Relaxed structures: PbGe3Se4

In PbGe3Se4, every Se atom was replaced by S or Te. Each began in the structure of PbGe3Se4, and the atoms and the lattice relaxed within its symmetry.

PbGe3Se4 (Pm), relaxed in optB88-vdW (CP2K):
{"group": "Pm", "cell": {"a": 4.579, "b": 4.055, "c": 11.632, "beta": 90.01}, "sites": [["Ge", "1a", 0.6472, 0, 0.6239], ["Ge", "1b", 0.1389, 0.5, 0.8619], ["Ge", "1b", 0.3654, 0.5, 0.3771], ["Pb", "1a", 0.8861, 0, 0.1186], ["Se", "1a", 0.5123, 0, 0.848], ["Se", "1a", 0.9873, 0, 0.369], ["Se", "1b", 0.0211, 0.5, 0.6458], ["Se", "1b", 0.4418, 0.5, 0.1558]]}

PbGe3S4 (Pm), relaxed in rev-vdW-DF2 (VASP):
{"group": "Pm", "cell": {"a": 4.31, "b": 3.793, "c": 10.854, "beta": 90.16}, "sites": [["Ge", "1a", 0.6477, 0, 0.6133], ["Ge", "1b", 0.1381, 0.5, 0.8631], ["Ge", "1b", 0.3651, 0.5, 0.3845], ["Pb", "1a", 0.8965, 0, 0.113], ["S", "1a", 0.503, 0, 0.8432], ["S", "1a", 0.9932, 0, 0.3705], ["S", "1b", 0.0133, 0.5, 0.6485], ["S", "1b", 0.4431, 0.5, 0.1639]]}

PbGe3S4 (Pm), relaxed in optB88-vdW (CP2K):
{"group": "Pm", "cell": {"a": 4.441, "b": 3.854, "c": 11.156, "beta": 90.47}, "sites": [["Ge", "1a", 0.6616, 0, 0.6173], ["Ge", "1b", 0.1545, 0.5, 0.8606], ["Ge", "1b", 0.3555, 0.5, 0.3819], ["Pb", "1a", 0.8695, 0, 0.1178], ["S", "1a", 0.5135, 0, 0.8408], ["S", "1a", 0.9909, 0, 0.3687], ["S", "1b", 0.0218, 0.5, 0.649], ["S", "1b", 0.4327, 0.5, 0.1639]]}

PbGe3Te4 (Pm), relaxed in r2SCAN+rVV10 (VASP):
{"group": "Pm", "cell": {"a": 4.398, "b": 4.219, "c": 12.701, "beta": 95.76}, "sites": [["Ge", "1a", 0.627, 0, 0.3819], ["Ge", "1a", 0.8559, 0, 0.8531], ["Ge", "1b", 0.2556, 0.5, 0.6191], ["Pb", "1b", 0.151, 0.5, 0.0831], ["Te", "1a", 0.6249, 0, 0.1657], ["Te", "1a", 0.8334, 0, 0.6357], ["Te", "1b", 0.2078, 0.5, 0.396], ["Te", "1b", 0.4444, 0.5, 0.8654]]}

PbGe3Te4 (Pm), relaxed in rev-vdW-DF2 (VASP):
{"group": "Pm", "cell": {"a": 4.382, "b": 4.257, "c": 12.729, "beta": 96.35}, "sites": [["Ge", "1a", 0.635, 0, 0.3823], ["Ge", "1a", 0.8643, 0, 0.854], ["Ge", "1b", 0.2615, 0.5, 0.6196], ["Pb", "1b", 0.1364, 0.5, 0.084], ["Te", "1a", 0.624, 0, 0.1643], ["Te", "1a", 0.8297, 0, 0.6347], ["Te", "1b", 0.2056, 0.5, 0.3944], ["Te", "1b", 0.4436, 0.5, 0.8667]]}

PbGe3S4 (Pm), held on the lattice of PbGe3Se4, relaxed in r2SCAN+rVV10 (VASP):
{"group": "Pm", "cell": {"a": 4.531, "b": 3.917, "c": 11.207, "beta": 90.02}, "sites": [["Ge", "1a", 0.6332, 0, 0.3749], ["Ge", "1a", 0.8585, 0, 0.8574], ["Ge", "1b", 0.3539, 0.5, 0.6259], ["Pb", "1b", 0.1124, 0.5, 0.1244], ["S", "1a", 0.0133, 0, 0.6552], ["S", "1a", 0.5334, 0, 0.1646], ["S", "1b", 0.5196, 0.5, 0.8353], ["S", "1b", 0.9757, 0.5, 0.3624]]}

PbGe3S4 (Pm), held on the lattice of PbGe3Se4, relaxed in rev-vdW-DF2 (VASP):
{"group": "Pm", "cell": {"a": 4.42, "b": 3.992, "c": 11.288, "beta": 90.38}, "sites": [["Ge", "1a", 0.6355, 0, 0.3745], ["Ge", "1a", 0.8614, 0, 0.8574], ["Ge", "1b", 0.3534, 0.5, 0.6263], ["Pb", "1b", 0.1067, 0.5, 0.1245], ["S", "1a", 0.5445, 0, 0.1622], ["S", "1a", 0.9987, 0, 0.6523], ["S", "1b", 0.5077, 0.5, 0.8386], ["S", "1b", 0.9921, 0.5, 0.3643]]}

PbGe3S4 (Pm), held on the lattice of PbGe3Se4, relaxed in optB88-vdW (CP2K):
{"group": "Pm", "cell": {"a": 4.579, "b": 4.055, "c": 11.631, "beta": 90.02}, "sites": [["Ge", "1a", 0.6671, 0, 0.6271], ["Ge", "1b", 0.1616, 0.5, 0.8525], ["Ge", "1b", 0.3477, 0.5, 0.3747], ["Pb", "1a", 0.8603, 0, 0.13], ["S", "1a", 0.5086, 0, 0.8339], ["S", "1a", 0.9991, 0, 0.3638], ["S", "1b", 0.0149, 0.5, 0.6519], ["S", "1b", 0.4407, 0.5, 0.1662]]}
